Relaxed structures: Sc2Rh5P2

One point defect at a time was put into Sc2Rh5P2: Sc-on-P antisite; P-on-Rh antisite (14-fold site); Rh interstitial. The perfect cell has 36 atoms. Its lattice was held, and the atoms relaxed.

A neutral Sc-on-P antisite in Sc2Rh5P2 (P4/mmm), 36-atom cell, relaxed in r2SCAN:
{"group": "I4mm", "cell": {"a": 7.986, "c": 16.784}, "sites": [["P", "2a", 0, 0, 0.0694], ["P", "2a", 0, 0, 0.6163], ["P", "2a", 0, 0, 0.9306], ["P", "4b", 0, 0.5, 0.0573], ["P", "4b", 0, 0.5, 0.427], ["Rh", "2a", 0, 0, 0.2518], ["Rh", "2a", 0, 0, 0.7492], ["Rh", "4b", 0, 0.5, 0.2488], ["Rh", "8d", 0, 0.2467, 0.3696], ["Rh", "8d", 0, 0.2491, 0.8655], ["Rh", "8d", 0, 0.2514, 0.1291], ["Rh", "8d", 0, 0.266, 0.6288], ["Sc", "2a", 0, 0, 0.4645], ["Sc", "8c", 0.2285, 0.2285, 0.9953], ["Sc", "8c", 0.2461, 0.2461, 0.2497]]}

A neutral Sc-on-P antisite in Sc2Rh5P2 (P4/mmm), 36-atom cell, relaxed in PBEsol:
{"group": "I4mm", "cell": {"a": 7.938, "c": 16.705}, "sites": [["P", "2a", 0, 0, 0.069], ["P", "2a", 0, 0, 0.6151], ["P", "2a", 0, 0, 0.9314], ["P", "4b", 0, 0.5, 0.057], ["P", "4b", 0, 0.5, 0.4266], ["Rh", "2a", 0, 0, 0.2515], ["Rh", "2a", 0, 0, 0.749], ["Rh", "4b", 0, 0.5, 0.2491], ["Rh", "8d", 0, 0.2461, 0.3686], ["Rh", "8d", 0, 0.2487, 0.865], ["Rh", "8d", 0, 0.2513, 0.13], ["Rh", "8d", 0, 0.2664, 0.6295], ["Sc", "2a", 0, 0, 0.4644], ["Sc", "8c", 0.2284, 0.2284, 0.9958], ["Sc", "8c", 0.2465, 0.2465, 0.2496]]}

A neutral P-on-Rh antisite (14-fold site) in Sc2Rh5P2 (P4/mmm), 36-atom cell, relaxed in r2SCAN:
{"group": "I4/mmm", "cell": {"a": 7.986, "c": 16.784}, "sites": [["P", "2a", 0, 0, 0], ["P", "4e", 0, 0, 0.186], ["P", "4e", 0, 0, 0.3168], ["P", "8g", 0, 0.5, 0.1829], ["Rh", "2b", 0, 0, 0.5], ["Rh", "4c", 0, 0.5, 0], ["Rh", "16n", 0, 0.2496, 0.1174], ["Rh", "16n", 0, 0.2509, 0.3803], ["Sc", "8f", 0.25, 0.25, 0.25], ["Sc", "8h", 0.2443, 0.2443, 0.5]]}

A neutral P-on-Rh antisite (14-fold site) in Sc2Rh5P2 (P4/mmm), 36-atom cell, relaxed in PBEsol:
{"group": "I4/mmm", "cell": {"a": 7.938, "c": 16.705}, "sites": [["P", "2b", 0, 0, 0.5], ["P", "4e", 0, 0, 0.1834], ["P", "4e", 0, 0, 0.3145], ["P", "8g", 0, 0.5, 0.1831], ["Rh", "2a", 0, 0, 0], ["Rh", "4c", 0, 0.5, 0], ["Rh", "16n", 0, 0.2496, 0.3836], ["Rh", "16n", 0, 0.2509, 0.1191], ["Sc", "8f", 0.25, 0.25, 0.25], ["Sc", "8h", 0.2446, 0.2446, 0]]}

A neutral Rh interstitial in Sc2Rh5P2 (P4/mmm), 36-atom cell, relaxed in r2SCAN:
{"group": "Fmm2", "cell": {"a": 11.294, "b": 16.784, "c": 11.294}, "sites": [["P", "8c", 0, 0.0671, 0.4999], ["P", "8c", 0, 0.1157, 0.0124], ["P", "16e", 0.2484, 0.0642, 0.7534], ["Rh", "4a", 0, 0, 0.9308], ["Rh", "8b", 0.25, 0.25, 0.2604], ["Rh", "8c", 0, 0.2477, 0.5048], ["Rh", "16e", 0.125, 0.1309, 0.6269], ["Rh", "16e", 0.1255, 0.1299, 0.379], ["Rh", "16e", 0.131, 0.1338, 0.8731], ["Rh", "16e", 0.1338, 0.1368, 0.1394], ["Sc", "4a", 0, 0, 0.2528], ["Sc", "4a", 0, 0, 0.7159], ["Sc", "8b", 0.25, 0.25, 0.0038], ["Sc", "8c", 0, 0.2491, 0.7558], ["Sc", "8d", 0.2494, 0, 0.503]]}

A neutral Rh interstitial in Sc2Rh5P2 (P4/mmm), 36-atom cell, relaxed in PBEsol:
{"group": "Fmm2", "cell": {"a": 11.225, "b": 16.705, "c": 11.225}, "sites": [["P", "8c", 0, 0.067, 0.4994], ["P", "8c", 0, 0.1139, 0.0135], ["P", "16e", 0.2478, 0.0642, 0.754], ["Rh", "4a", 0, 0, 0.9265], ["Rh", "8b", 0.25, 0.25, 0.2605], ["Rh", "8c", 0, 0.248, 0.505], ["Rh", "16e", 0.1248, 0.1316, 0.6269], ["Rh", "16e", 0.1257, 0.1307, 0.3791], ["Rh", "16e", 0.1306, 0.1345, 0.8734], ["Rh", "16e", 0.1343, 0.1372, 0.1397], ["Sc", "4a", 0, 0, 0.2519], ["Sc", "4a", 0, 0, 0.7124], ["Sc", "8b", 0.25, 0.25, 0.0042], ["Sc", "8c", 0, 0.2492, 0.7558], ["Sc", "8d", 0.25, 0, 0.5035]]}
